Relaxed structures: Ga2BP3

In Ga2BP3, one B atom in 6 was replaced by Zn, In or Hg. All runs used one cell of 36 atoms, in which the atoms and the lattice relaxed.

Zn substituting for B in Ga2BP3 (Cm), 1 in 6, relaxed in r2SCAN:
36
Lattice="1.0526 -5.4995 6.0242 1.0439 5.4928 6.0195 -8.4874 0.0041 6.0395" pbc="T T T"
Ga -2.119 0.006 3.065
P 0.136 -0.221 3.734
Ga -0.034 -3.578 5.964
Ga -3.166 -1.902 6.025
Ga -6.379 -0.034 5.963
Ga -3.185 1.905 6.021
Ga -0.046 3.634 6.039
Ga -0.023 -0.054 6.053
P -4.235 0.001 6.724
P -1.081 1.801 6.987
P -1.087 -1.827 7.063
B -4.244 -3.672 9.042
B -7.487 -1.902 9.035
Ga -4.254 0.029 9.031
B -1.097 1.818 8.992
B -4.168 3.688 9.026
B -1.145 -1.763 9.071
Zn -7.439 1.815 9.074
P -5.418 -2.039 9.637
P 0.902 1.993 9.628
P -2.25 -3.429 9.704
P 0.778 -1.89 9.736
P -1.967 0.022 9.682
P -5.202 2.102 9.742
P -2.209 3.463 9.667
Ga -5.283 -1.897 11.985
Ga -2.149 0.003 12.05
Ga -5.266 1.922 12.07
P -6.391 -3.699 12.797
P -6.328 -0.003 12.75
P -0.007 0.034 12.815
P -3.191 -1.823 13.037
P -6.412 3.673 13.035
P -3.185 1.813 13.066
Ga -6.403 -0.016 15.066
P -4.026 -0.03 15.672

Zn substituting for B in Ga2BP3 (Cm), 1 in 6, relaxed in PBEsol:
36
Lattice="1.0452 -5.4741 6.0071 1.0383 5.4685 6.0032 -8.4498 0.0032 6.0254" pbc="T T T"
Ga -2.109 0.009 3.067
P 0.147 -0.225 3.722
Ga -0.037 -3.556 5.938
Ga -6.356 -0.039 5.941
Ga -3.15 -1.898 6.002
Ga -0.026 -0.057 6.036
Ga -3.169 1.9 6.001
Ga -0.048 3.616 6.02
P -4.216 0.001 6.705
P -1.077 1.79 6.977
P -1.085 -1.819 7.057
B -4.228 -3.657 9.025
B -7.45 -1.9 9.016
Ga -4.242 0.03 9.01
B -1.095 1.809 8.971
B -4.145 3.679 9.005
B -1.152 -1.754 9.051
Zn -7.407 1.804 9.057
P -5.403 -2.04 9.603
P 0.889 1.989 9.594
P -2.202 3.44 9.634
P -2.251 -3.402 9.674
P 0.761 -1.889 9.704
P -1.955 0.025 9.651
P -5.184 2.108 9.711
Ga -5.258 -1.892 11.947
Ga -2.145 0.004 12.011
Ga -5.24 1.92 12.034
P -6.297 -0.002 12.716
P -6.367 -3.684 12.773
P -0.009 0.039 12.784
P -3.18 -1.812 13.012
P -3.171 1.805 13.042
P -6.387 3.658 13.012
Ga -6.377 -0.02 15.03
P -4 -0.028 15.624

In substituting for B in Ga2BP3 (Cm), 1 in 6, relaxed in r2SCAN:
36
Lattice="1.0684 -5.5416 6.0468 1.0704 5.5415 6.0464 -8.5254 -0.0017 6.0412" pbc="T T T"
Ga -2.167 0.002 3.067
P 0.069 -0.33 3.796
Ga -0.072 -3.604 5.969
Ga -6.379 -0.078 5.953
Ga -3.193 1.922 6.041
Ga -3.176 -1.915 6.053
Ga -0.011 -0.058 6.124
Ga -0.04 3.678 6.112
P -4.241 0.007 6.727
P -1.08 1.82 7.003
P -1.085 -1.837 7.094
B -7.523 -1.95 9.046
Ga -4.225 0.002 9.031
B -1.08 1.837 9.01
B -4.142 3.727 9.044
B -4.241 -3.7 9.066
B -1.16 -1.765 9.104
In -7.457 1.817 9.067
P -2.249 -3.447 9.744
P -5.422 -2.055 9.652
P -1.962 0.027 9.718
P 0.923 2.003 9.654
P -2.192 3.497 9.7
P 0.752 -1.792 9.818
P -5.085 2.115 9.817
Ga -5.26 -1.882 12.001
Ga -2.131 0.004 12.102
Ga -5.251 1.931 12.161
P -6.409 -3.73 12.648
P -6.339 -0.005 12.771
P 0.015 0.049 12.867
P -3.172 -1.837 13.074
P -3.156 1.833 13.116
P -6.42 3.701 13.069
Ga -6.385 0.017 15.089
P -4.004 -0.037 15.714

In substituting for B in Ga2BP3 (Cm), 1 in 6, relaxed in PBEsol:
36
Lattice="1.0674 -5.5139 6.0276 1.0667 5.5177 6.0313 -8.4887 0.0025 6.0209" pbc="T T T"
Ga -2.157 0.008 3.066
P 0.077 -0.338 3.787
Ga -0.072 -3.578 5.942
Ga -6.353 -0.081 5.928
Ga -3.156 -1.906 6.027
Ga -3.176 1.921 6.019
Ga -0.009 -0.055 6.107
Ga -0.036 3.659 6.095
P -4.221 0.01 6.703
P -1.076 1.811 6.99
P -1.079 -1.826 7.086
B -4.219 -3.679 9.043
B -7.482 -1.943 9.023
Ga -4.211 0.005 9.005
In -7.425 1.81 9.039
B -1.076 1.829 8.985
B -4.116 3.72 9.019
B -1.158 -1.751 9.082
P -5.409 -2.054 9.611
P 0.911 2.002 9.62
P -2.245 -3.412 9.712
P -1.948 0.036 9.684
P -2.18 3.475 9.666
P 0.742 -1.786 9.787
P -5.061 2.121 9.783
Ga -5.228 -1.868 11.955
Ga -2.121 0.01 12.061
Ga -5.223 1.936 12.122
P -6.379 -3.709 12.606
P -6.305 0.002 12.729
P 0.021 0.056 12.833
P -3.157 -1.822 13.044
P -6.392 3.692 13.045
P -3.138 1.829 13.088
Ga -6.351 0.024 15.047
P -3.964 -0.029 15.661

Hg substituting for B in Ga2BP3 (Cm), 1 in 6, relaxed in r2SCAN:
36
Lattice="1.0621 -5.5301 6.0442 1.0499 5.52 6.0371 -8.5338 0.0056 6.0557" pbc="T T T"
Ga -2.153 0.009 3.079
P 0.07 -0.333 3.793
Ga -0.06 -3.597 5.971
Ga -6.404 -0.054 5.962
Ga -3.206 1.913 6.041
Ga -3.181 -1.909 6.051
Ga -0.021 -0.07 6.104
Ga -0.062 3.664 6.087
P -4.259 0.004 6.732
P -1.092 1.806 6.999
P -1.096 -1.842 7.101
Ga -4.255 0.019 9.04
B -1.105 1.826 9.007
B -4.164 3.716 9.043
B -4.257 -3.69 9.073
B -7.534 -1.936 9.055
B -1.169 -1.761 9.11
Hg -7.469 1.814 9.118
P 0.897 1.99 9.644
P -2.261 -3.442 9.747
P -5.439 -2.044 9.65
P -1.983 0.025 9.712
P -2.212 3.482 9.695
P 0.728 -1.803 9.81
P -5.104 2.109 9.808
Ga -5.291 -1.885 12.001
Ga -2.156 0.004 12.093
Ga -5.28 1.936 12.134
P -6.425 -3.716 12.696
P -6.357 -0.002 12.778
P -0.011 0.044 12.869
P -3.198 -1.836 13.072
P -3.189 1.823 13.114
P -6.453 3.694 13.068
Ga -6.428 -0.006 15.098
P -4.035 -0.042 15.709

Hg substituting for B in Ga2BP3 (Cm), 1 in 6, relaxed in PBEsol:
36
Lattice="1.0553 -5.5041 6.026 1.0435 5.4946 6.0194 -8.4947 0.0055 6.0402" pbc="T T T"
Ga -2.143 0.012 3.08
P 0.081 -0.336 3.78
Ga -0.065 -3.573 5.943
Ga -6.379 -0.06 5.939
Ga -3.164 -1.905 6.026
Ga -3.19 1.908 6.02
Ga -0.023 -0.072 6.086
Ga -0.063 3.645 6.068
P -4.24 0.004 6.711
P -1.089 1.795 6.987
P -1.094 -1.834 7.094
B -7.493 -1.934 9.034
Ga -4.243 0.021 9.017
B -1.105 1.816 8.984
B -4.14 3.707 9.019
B -4.239 -3.674 9.054
B -1.176 -1.753 9.089
Hg -7.438 1.803 9.092
P -5.423 -2.046 9.615
P 0.883 1.985 9.607
P -2.262 -3.415 9.714
P -1.97 0.029 9.68
P -2.206 3.458 9.661
P 0.713 -1.803 9.778
P -5.086 2.114 9.775
Ga -5.263 -1.878 11.961
Ga -2.151 0.006 12.051
Ga -5.253 1.935 12.095
P -6.399 -3.7 12.667
P -6.324 0 12.741
P -0.012 0.048 12.836
P -3.185 -1.826 13.044
P -6.427 3.678 13.044
P -3.175 1.814 13.088
Ga -6.4 -0.008 15.059
P -4.008 -0.039 15.656
